Relaxed structures: Pt

Hydrostatic pressure was applied to Pt. The atoms and the lattice relaxed at each pressure.

Pt (Fm-3m), at 1.5 GPa, relaxed in r2SCAN:
{"group": "Fm-3m", "cell": {"a": 3.933}, "sites": [["Pt", "4a", 0, 0, 0]]}
